Relaxed structures: KSrP

In KSrP, every P atom was replaced by As or Sb. Each began in the structure of KSrP, and the atoms and the lattice relaxed within its symmetry.

KSrP (F-43m), relaxed in PBEsol (Quantum ESPRESSO):
{"group": "F-43m", "cell": {"a": 7.319}, "sites": [["K", "4a", 0, 0, 0], ["P", "4c", 0.25, 0.25, 0.25], ["Sr", "4b", 0, 0, 0.5]]}

KSrP (F-43m), relaxed in MS2 (GPAW):
{"group": "F-43m", "cell": {"a": 7.391}, "sites": [["K", "4a", 0, 0, 0], ["P", "4c", 0.25, 0.25, 0.25], ["Sr", "4b", 0, 0, 0.5]]}

KSrAs (F-43m), relaxed in PBEsol (Quantum ESPRESSO):
{"group": "F-43m", "cell": {"a": 7.491}, "sites": [["As", "4c", 0.25, 0.25, 0.25], ["K", "4a", 0, 0, 0], ["Sr", "4b", 0, 0, 0.5]]}

KSrAs (F-43m), relaxed in LDA (GPAW):
{"group": "F-43m", "cell": {"a": 7.394}, "sites": [["As", "4c", 0.25, 0.25, 0.25], ["K", "4a", 0, 0, 0], ["Sr", "4b", 0, 0, 0.5]]}

KSrAs (F-43m), relaxed in MS2 (GPAW):
{"group": "F-43m", "cell": {"a": 7.562}, "sites": [["As", "4c", 0.25, 0.25, 0.25], ["K", "4a", 0, 0, 0], ["Sr", "4b", 0, 0, 0.5]]}

KSrSb (F-43m), relaxed in PBEsol (Quantum ESPRESSO):
{"group": "F-43m", "cell": {"a": 7.901}, "sites": [["K", "4a", 0, 0, 0], ["Sb", "4c", 0.25, 0.25, 0.25], ["Sr", "4b", 0, 0, 0.5]]}

KSrSb (F-43m), relaxed in LDA (GPAW):
{"group": "F-43m", "cell": {"a": 7.8}, "sites": [["K", "4a", 0, 0, 0], ["Sb", "4c", 0.25, 0.25, 0.25], ["Sr", "4b", 0, 0, 0.5]]}

KSrSb (F-43m), relaxed in MS2 (GPAW):
{"group": "F-43m", "cell": {"a": 7.99}, "sites": [["K", "4a", 0, 0, 0], ["Sb", "4c", 0.25, 0.25, 0.25], ["Sr", "4b", 0, 0, 0.5]]}

KSrAs (F-43m), held on the lattice of KSrP, relaxed in r2SCAN (VASP):
{"group": "F-43m", "cell": {"a": 7.41}, "sites": [["As", "4c", 0.25, 0.25, 0.25], ["K", "4a", 0, 0, 0], ["Sr", "4b", 0, 0, 0.5]]}

KSrAs (F-43m), held on the lattice of KSrP, relaxed in PBEsol (Quantum ESPRESSO):
{"group": "F-43m", "cell": {"a": 7.32}, "sites": [["As", "4c", 0.25, 0.25, 0.25], ["K", "4a", 0, 0, 0], ["Sr", "4b", 0, 0, 0.5]]}

KSrAs (F-43m), held on the lattice of KSrP, relaxed in LDA (GPAW):
{"group": "F-43m", "cell": {"a": 7.236}, "sites": [["As", "4c", 0.25, 0.25, 0.25], ["K", "4a", 0, 0, 0], ["Sr", "4b", 0, 0, 0.5]]}

KSrAs (F-43m), held on the lattice of KSrP, relaxed in MS2 (GPAW):
{"group": "F-43m", "cell": {"a": 7.391}, "sites": [["As", "4c", 0.25, 0.25, 0.25], ["K", "4a", 0, 0, 0], ["Sr", "4b", 0, 0, 0.5]]}
